Relaxed structures: CdGeAs2

The Ge and Cd atoms of CdGeAs2 were arranged in different patterns on the sites that they share. All patterns used one cell of 16 atoms with 8 of these sites, and the atoms and the lattice relaxed.

CdGeAs2 (Fdd2), relaxed in PBEsol (VASP):
{"group": "Fdd2", "cell": {"a": 8.418, "b": 8.419, "c": 11.318}, "sites": [["As", "16b", 0.0128, 0.2372, 0.375], ["Cd", "8a", 0, 0, 0.75], ["Ge", "8a", 0, 0, 0.25]]}

CdGeAs2 (Pmm2), relaxed in PBEsol (VASP):
{"group": "Pmm2", "cell": {"a": 4.066, "b": 4.079, "c": 6.084}, "sites": [["As", "1b", 0, 0.5, 0.7653], ["As", "1c", 0.5, 0, 0.2354], ["Cd", "1d", 0.5, 0.5, 0.4994], ["Ge", "1a", 0, 0, 0.9999]]}

CdGeAs2 (Aem2), relaxed in PBEsol (VASP):
{"group": "Aem2", "cell": {"a": 8.371, "b": 8.352, "c": 11.551}, "sites": [["As", "4c", 0.0223, 0.25, 0.8619], ["As", "4c", 0.4972, 0.25, 0.8846], ["As", "8d", 0.2579, 0.0131, 0.6256], ["Cd", "4a", 0, 0, 0.4924], ["Cd", "4c", 0.2464, 0.25, 0.2492], ["Ge", "4b", 0.5, 0, 0.0097], ["Ge", "4c", 0.2637, 0.25, 0.7509]]}
